Relaxed structures: Hf4MoC5

One point defect at a time was put into Hf4MoC5: C vacancy (site 2 of 3); Hf vacancy (site 2 of 2); C interstitial. The perfect cell has 30 atoms. Its lattice was held, and the atoms relaxed.

Hf4MoC5 (R-3m), relaxed in r2SCAN:
{"group": "R-3m", "cell": {"a": 3.237, "c": 39.652}, "sites": [["C", "3a", 0, 0, 0], ["C", "6c", 0, 0, 0.1973], ["C", "6c", 0, 0, 0.4016], ["Hf", "6c", 0, 0, 0.1021], ["Hf", "6c", 0, 0, 0.2993], ["Mo", "3b", 0, 0, 0.5]]}

Hf4MoC5 (R-3m), relaxed in PBEsol:
{"group": "R-3m", "cell": {"a": 3.214, "c": 39.395}, "sites": [["C", "3a", 0, 0, 0], ["C", "6c", 0, 0, 0.1971], ["C", "6c", 0, 0, 0.4016], ["Hf", "6c", 0, 0, 0.1021], ["Hf", "6c", 0, 0, 0.2993], ["Mo", "3b", 0, 0, 0.5]]}

A neutral C vacancy (site 2 of 3) in Hf4MoC5 (R-3m), 30-atom cell, relaxed in r2SCAN:
{"group": "C2/m", "cell": {"a": 5.606, "b": 9.711, "c": 13.349, "beta": 98.05}, "sites": [["C", "4g", 0, 0.3334, 0], ["C", "4i", 0.0981, 0.5, 0.7969], ["C", "4i", 0.1963, 0, 0.5927], ["C", "8j", 0.0996, 0.1672, 0.7968], ["C", "8j", 0.1977, 0.3337, 0.591], ["Hf", "4i", 0.1019, 0, 0.3046], ["Hf", "4i", 0.1879, 0.5, 0.1058], ["Hf", "8j", 0.1027, 0.333, 0.3095], ["Hf", "8j", 0.2088, 0.1737, 0.1059], ["Mo", "2d", 0, 0.5, 0.5], ["Mo", "4h", 0, 0.1589, 0.5]]}

A neutral C vacancy (site 2 of 3) in Hf4MoC5 (R-3m), 30-atom cell, relaxed in PBEsol:
{"group": "C2/m", "cell": {"a": 5.567, "b": 9.642, "c": 13.262, "beta": 98.04}, "sites": [["C", "4g", 0, 0.3333, 0], ["C", "4i", 0.0975, 0.5, 0.7966], ["C", "4i", 0.1966, 0, 0.5918], ["C", "8j", 0.0996, 0.1674, 0.7966], ["C", "8j", 0.197, 0.3334, 0.5903], ["Hf", "4i", 0.1021, 0, 0.305], ["Hf", "4i", 0.1891, 0.5, 0.1055], ["Hf", "8j", 0.1028, 0.3332, 0.3089], ["Hf", "8j", 0.2081, 0.173, 0.1056], ["Mo", "2d", 0, 0.5, 0.5], ["Mo", "4h", 0, 0.1613, 0.5]]}

A neutral Hf vacancy (site 2 of 2) in Hf4MoC5 (R-3m), 30-atom cell, relaxed in r2SCAN:
29
Lattice="0 5.6064 0 -4.8553 2.8032 0 1.6184 0.9344 13.2172" pbc="T T T"
Hf 0.001 3.737 1.343
Hf -1.619 6.542 1.343
C -0.086 1.917 2.766
C -1.535 4.72 2.768
C -3.238 7.377 2.766
Hf -1.65 2.822 3.979
Hf -3.236 5.569 3.979
Hf 0.029 5.623 3.982
C -3.241 3.735 5.374
C 0.004 3.735 5.398
C -1.619 6.545 5.398
Mo -0.038 1.899 6.595
Mo -1.581 4.694 6.621
Mo -3.23 7.427 6.595
C -1.615 2.807 7.833
C -3.232 5.607 7.833
C -0.009 5.601 7.831
Hf -3.25 3.73 9.178
Hf 0.013 3.729 9.201
Hf -1.619 6.556 9.201
C 0 1.869 10.486
C -1.617 4.673 10.531
C -3.237 7.475 10.486
Hf -1.619 2.832 11.924
Hf -3.212 5.591 11.924
Hf -0.024 5.593 11.923
C 0.092 3.685 13.159
C 1.527 6.488 13.158
C -1.618 6.647 13.159

A neutral Hf vacancy (site 2 of 2) in Hf4MoC5 (R-3m), 30-atom cell, relaxed in PBEsol:
29
Lattice="0 5.5665 0 -4.8208 2.7833 0 1.6069 0.9278 13.1316" pbc="T T T"
Hf 0 3.711 1.34
Hf -1.607 6.495 1.34
C -0.075 1.898 2.74
C -1.533 4.681 2.741
C -3.214 7.336 2.74
Hf -1.634 2.8 3.969
Hf -3.213 5.535 3.969
Hf 0.025 5.581 3.971
C -3.216 3.71 5.339
C 0.002 3.709 5.363
C -1.608 6.497 5.363
Mo -0.016 1.87 6.554
Mo -1.591 4.648 6.571
Mo -3.21 7.401 6.554
C -1.609 2.789 7.777
C -3.21 5.562 7.777
C -0.002 5.565 7.775
Hf -3.226 3.704 9.121
Hf 0.011 3.704 9.127
Hf -1.607 6.507 9.127
C 0 1.856 10.426
C -3.214 7.421 10.426
C -1.606 4.639 10.465
Hf -1.607 2.808 11.837
Hf -3.192 5.554 11.837
Hf -0.02 5.555 11.837
C 0.081 3.664 13.083
C 1.526 6.448 13.083
C -1.607 6.588 13.083

A neutral C interstitial in Hf4MoC5 (R-3m), 30-atom cell, relaxed in r2SCAN:
31
Lattice="0 5.6064 0 -4.8553 2.8032 0 1.6184 0.9344 13.2172" pbc="T T T"
Hf -3.237 3.705 1.178
Hf -0.028 3.754 1.178
Hf -1.59 6.557 1.178
C -3.237 5.606 2.49
C 0.223 1.998 2.703
C -1.841 4.801 2.704
C -3.236 7.218 2.704
Hf -1.617 2.805 4.051
Hf 0.002 5.607 4.051
Hf -3.234 5.608 4.55
C -3.237 3.659 5.432
C -0.068 3.777 5.432
C -1.548 6.581 5.431
Mo -0.123 1.798 6.641
Mo -1.496 4.593 6.644
Mo -3.245 7.62 6.644
C -3.237 5.606 7.806
C -1.619 2.803 7.851
C 0 5.606 7.851
Hf -1.633 6.533 9.145
Hf 0.015 3.73 9.16
Hf -3.236 3.754 9.16
C 0 1.869 10.465
C -1.618 4.67 10.464
C -3.239 7.476 10.464
Hf -1.618 2.794 11.788
Hf -3.228 5.611 11.793
Hf -0.008 5.611 11.788
C -3.237 3.739 13.144
C 0.002 3.737 13.144
C -1.619 6.54 13.071

A neutral C interstitial in Hf4MoC5 (R-3m), 30-atom cell, relaxed in PBEsol:
31
Lattice="0 5.5665 0 -4.8208 2.7833 0 1.6069 0.9278 13.1316" pbc="T T T"
Hf -3.214 3.667 1.175
Hf -0.038 3.733 1.175
Hf -1.569 6.516 1.175
C -3.215 5.566 2.452
C 0.225 1.986 2.682
C -1.832 4.769 2.683
C -3.214 7.163 2.683
Hf -1.606 2.784 4.029
Hf 0.001 5.567 4.029
Hf -3.212 5.567 4.502
C -3.215 3.641 5.41
C -0.061 3.745 5.41
C -1.545 6.53 5.409
Mo -0.104 1.795 6.599
Mo -1.504 4.575 6.6
Mo -3.218 7.543 6.6
C -3.214 5.566 7.747
C -1.607 2.784 7.797
C 0 5.566 7.797
Hf -3.213 3.724 9.102
Hf 0.011 3.705 9.102
Hf -1.617 6.488 9.089
C 0 1.856 10.397
C -1.607 4.637 10.396
C -3.215 7.423 10.396
Hf -1.607 2.774 11.716
Hf -3.205 5.572 11.719
Hf -0.008 5.571 11.716
C -1.607 6.494 12.993
C -3.214 3.713 13.053
C 0.001 3.711 13.053
